Relaxed structures: SiC

Hydrostatic pressure was applied to SiC. The atoms and the lattice relaxed at each pressure.

SiC (F-43m), at 2 GPa, relaxed in PBEsol (Quantum ESPRESSO):
{"group": "F-43m", "cell": {"a": 4.343}, "sites": [["C", "4a", 0, 0, 0], ["Si", "4c", 0.25, 0.25, 0.25]]}

SiC (F-43m), at 2 GPa, relaxed in r2SCAN (VASP):
{"group": "F-43m", "cell": {"a": 4.342}, "sites": [["C", "4a", 0, 0, 0], ["Si", "4c", 0.25, 0.25, 0.25]]}

SiC (F-43m), at 2 GPa, relaxed in rev-vdW-DF2 (CP2K):
{"group": "F-43m", "cell": {"a": 4.361}, "sites": [["C", "4a", 0, 0, 0], ["Si", "4c", 0.25, 0.25, 0.25]]}

SiC (F-43m), at 4 GPa, relaxed in PBEsol (Quantum ESPRESSO):
{"group": "F-43m", "cell": {"a": 4.331}, "sites": [["C", "4a", 0, 0, 0], ["Si", "4c", 0.25, 0.25, 0.25]]}

SiC (F-43m), at 4 GPa, relaxed in r2SCAN (VASP):
{"group": "F-43m", "cell": {"a": 4.329}, "sites": [["C", "4a", 0, 0, 0], ["Si", "4c", 0.25, 0.25, 0.25]]}

SiC (F-43m), at 4 GPa, relaxed in rev-vdW-DF2 (CP2K):
{"group": "F-43m", "cell": {"a": 4.348}, "sites": [["C", "4a", 0, 0, 0], ["Si", "4c", 0.25, 0.25, 0.25]]}

SiC (F-43m), at 8 GPa, relaxed in PBEsol (Quantum ESPRESSO):
{"group": "F-43m", "cell": {"a": 4.307}, "sites": [["C", "4a", 0, 0, 0], ["Si", "4c", 0.25, 0.25, 0.25]]}

SiC (F-43m), at 8 GPa, relaxed in PBE (VASP):
{"group": "F-43m", "cell": {"a": 4.328}, "sites": [["C", "4a", 0, 0, 0], ["Si", "4c", 0.25, 0.25, 0.25]]}

SiC (F-43m), at 8 GPa, relaxed in r2SCAN (VASP):
{"group": "F-43m", "cell": {"a": 4.306}, "sites": [["C", "4a", 0, 0, 0], ["Si", "4c", 0.25, 0.25, 0.25]]}

SiC (F-43m), at 8 GPa, relaxed in rev-vdW-DF2 (CP2K):
{"group": "F-43m", "cell": {"a": 4.323}, "sites": [["C", "4a", 0, 0, 0], ["Si", "4c", 0.25, 0.25, 0.25]]}
